Magnetic moments of Hf10V3Ge (P63/mmc)

The starting structure is that of Hf10Mo3Si (P63/mmc), with Mo replaced by V, and Si replaced by Ge.

VASP relaxed the atoms and the lattice in PBE, with PBE PAW potentials (V_pv, Ge_d, Hf_pv), a 520 eV cutoff, Gaussian smearing of 0.1 eV and 4×4×3 k-points along the computed cell's own vectors. The spins are collinear and spin–orbit coupling is left out, so no moment has an orbital part. An atom's moment is the part within a sphere round it, so the atoms' moments needn't add up to the cell's. In a test, a search of spin orders like the one below ended with antiparallel spins for three in four known antiferromagnets, and with parallel ones for seven in eight ferromagnets.

Computing times, on virtual CPUs of a shared Intel Xeon server
Method | k-points | Work | Runs | Total CPU time
PBE (VASP) | 4×4×3 | 1 cell of 28 atoms, relaxed | 5 | 9.1 h
A total includes any relaxation, mostly from another method's geometry, and further runs for band edges, spin states, other properties or references, whose cells and meshes can differ.

The PBE formation energy is against the pure elements, each relaxed by the same method, and has no fitted corrections. In a test on known compounds, such values lay typically 0.05 eV per atom from measured enthalpies, and over 0.18 in one case of ten. It doesn't show whether the crystal is stable against other compounds.

The crystal is hexagonal (P63/mmc). Its 28-atom cell in POSCAR format:
Hf10V3Ge
1.0
8.6471 0 0
-4.3235 7.4886 0
0 0 8.7476
V Ge Hf
6 2 20
Direct
0.1175 0.2349 0.75
0.7651 0.8825 0.75
0.1175 0.8825 0.75
0.8825 0.7651 0.25
0.2349 0.1175 0.25
0.8825 0.1175 0.25
0.6667 0.3333 0.75
0.3333 0.6667 0.25
0.801 0.6021 0.956
0.3979 0.199 0.956
0.801 0.199 0.956
0.199 0.3979 0.044
0.6021 0.801 0.044
0.199 0.801 0.044
0.199 0.3979 0.456
0.6021 0.801 0.456
0.199 0.801 0.456
0.801 0.6021 0.544
0.3979 0.199 0.544
0.801 0.199 0.544
0.461 0.9219 0.75
0.0781 0.539 0.75
0.461 0.539 0.75
0.539 0.0781 0.25
0.9219 0.461 0.25
0.539 0.461 0.25
0 0 0
0 0 0.5

Spin moments in μB, in the same order of atoms:
PBE: 0.23 0.23 0.23 0.23 0.23 0.23 0.00 0.00 0.00 0.00 0.00 0.00 0.00 0.00 0.00 0.00 0.00 0.00 0.00 0.00 0.01 0.01 0.01 0.01 0.01 0.01 0.03 0.03

Net spin moment of the 28-atom cell: PBE gives 1.88 μB
Formation energy: PBE gives −0.046 eV/atom
Volume: PBE gives 20.23 Å³ per atom

In PBE the state given has parallel spins, and no gap or one of under 0.1 eV. Its spins started with sizes of 2.5 μB on V. The crystal was first relaxed from a start with parallel spins, and two other patterns of signs were then tried at that geometry. The first state is the one given. The nearest other had antiparallel spins that cancel, and lay within 1 meV per atom of V of it, above or below. So small a difference leaves the true order open. The relaxation kept the symmetry of the atoms and their starting spins. Any distortions of under 0.02 Å were then averaged out.